Monoclinic CsLuC2O6 from first principles

The starting structure is that of RbSmC2O6 (C2/c), with Rb replaced by Cs and Sm replaced by Lu.

We optimised the atoms and lattice with plane-wave PBEsol in VASP, keeping the symmetry. We then ran the hybrid HSE06@PBE (GPAW) on the result. For comparison we relaxed it with the machine-learned potential SevenNet-0 and MS2 (VASP).

Computing times, on virtual CPUs of a shared server
Method | k-points | One run
PBEsol (VASP) | 3×3×3 | not given
MS2 (VASP) | 3×3×3 | not given
HSE06@PBE (GPAW) | 2×2×2 | 4.9 min on 6 CPUs
SevenNet-0 | n/a | under 1 s on 1 CPU
One run is the wall time to compute the 20-atom cell from scratch, at fixed geometry with those k-points, plus any analysis of its bands, orbitals and charges, which differs between methods.

The formation energy's elemental references include diamond-cubic C.

data_CsLuC2O6
_symmetry_space_group_name_H-M 'C2/c'
_symmetry_Int_Tables_number 15
_cell_length_a 8.976
_cell_length_b 9.756
_cell_length_c 7.467
_cell_angle_alpha 90
_cell_angle_beta 112.75
_cell_angle_gamma 90
loop_
_atom_site_label
_atom_site_fract_x
_atom_site_fract_y
_atom_site_fract_z
C1 0.29 0.1103 0.2855
O1 0.1551 0.1766 0.2106
O2 0.1933 0.497 0.294
O3 0.0936 0.6581 0.064
Cs1 0 0.1046 0.75
Lu1 0 0.3426 0.25

Lu has 6 O at 2.16 to 2.23 Å.

At 0 K, PBEsol finds no imaginary vibration at the zone centre.

Property | PBEsol | HSE06@PBE | SevenNet-0 | MS2
Band gap (eV) | 4.30 | 6.55 | n/a | 4.89
Formation energy (eV/atom) | −2.208 | n/a | −2.224 | −2.183
Volume per atom (Å³) | 15.08 | n/a | 16.04 | 15.10
Mean static permittivity | 8.1 | n/a | n/a | n/a
Bulk modulus (GPa) | 38 | n/a | 38 | n/a
Harmonic-mean electron mass (m_e) | 1.044 | n/a | n/a | 1.066

In PBEsol the gap is indirect; the valence edge is mainly O p; the conduction edge is mainly Lu d and C p.